Monoclinic BaAlNbO5 from first principles

This crystal was derived from SrAlNbO5 (C2/c) by replacing Sr by Ba.

VASP relaxed the cell in HSE06, with PBE PAW potentials (O, Al, Nb_sv, Ba_sv_GW), a 520 eV cutoff, Gaussian smearing of 0.02 eV, 25% exact exchange screened at 0.2 1/Å, and energies, forces and stresses corrected to twice the k-points along each axis by r2SCAN's change. A copy was also relaxed with r2SCAN (VASP) and the machine-learned potential SevenNet-0.

Computing times, on virtual CPUs of a shared Intel Xeon server
Method | k-points | One run
HSE06 (VASP) | 3×3×2 | 14 min on 16 CPUs
r2SCAN (VASP) | 5×5×4 | 4.7 min on 6 CPUs
ωB97X (VASP) | 3×3×2 | 8.4 min on 16 CPUs
SevenNet-0 | n/a | under 1 s on 1 CPU
One run is the wall time to compute the 16-atom cell from scratch, at fixed geometry with those k-points, plus any analysis of its bands, orbitals and charges, which differs between methods. Semilocal runs correct the energies, forces and stresses of HSE06 (VASP) for a coarse k-mesh, and a single run's time leaves them out.

The HSE06 k-mesh is coarse, which can put its gap about 0.05 eV off.

The crystal is monoclinic (C2/c). Its primitive cell in POSCAR format:
BaAlNbO5
1.0
3.5243 -4.6627 0.0144
3.5243 4.6627 0.0144
-3.1761 0 6.8078
O Al Ba Nb
10 2 2 2
Direct
0.9454 0.0546 0.75
0.0546 0.9454 0.25
0.8854 0.283 0.1041
0.1146 0.717 0.8959
0.717 0.1146 0.3959
0.283 0.8854 0.6041
0.7759 0.6346 0.3966
0.2241 0.3654 0.6034
0.3654 0.2241 0.1034
0.6346 0.7759 0.8966
0.3105 0.6895 0.75
0.6895 0.3105 0.25
0.6687 0.3313 0.75
0.3313 0.6687 0.25
0 0 0.5
0 0 0

Property | HSE06 | r2SCAN | SevenNet-0
Band gap (eV) | 4.58 | 3.46 | n/a
Formation energy (eV/atom) | −3.073 | −3.228 | −2.892
Volume per atom (Å³) | 14.01 | 14.10 | 14.66
Bulk modulus (GPa) | n/a | n/a | 118

In HSE06 the gap is nearly direct. ωB97X typically makes a semiconductor's gap 4.2 eV too wide. The hybrid ωB97X in the program VASP disagrees on the band gap, giving 9.67 eV.

At 0 K, SevenNet-0 finds no imaginary vibration in a supercell of 64 atoms.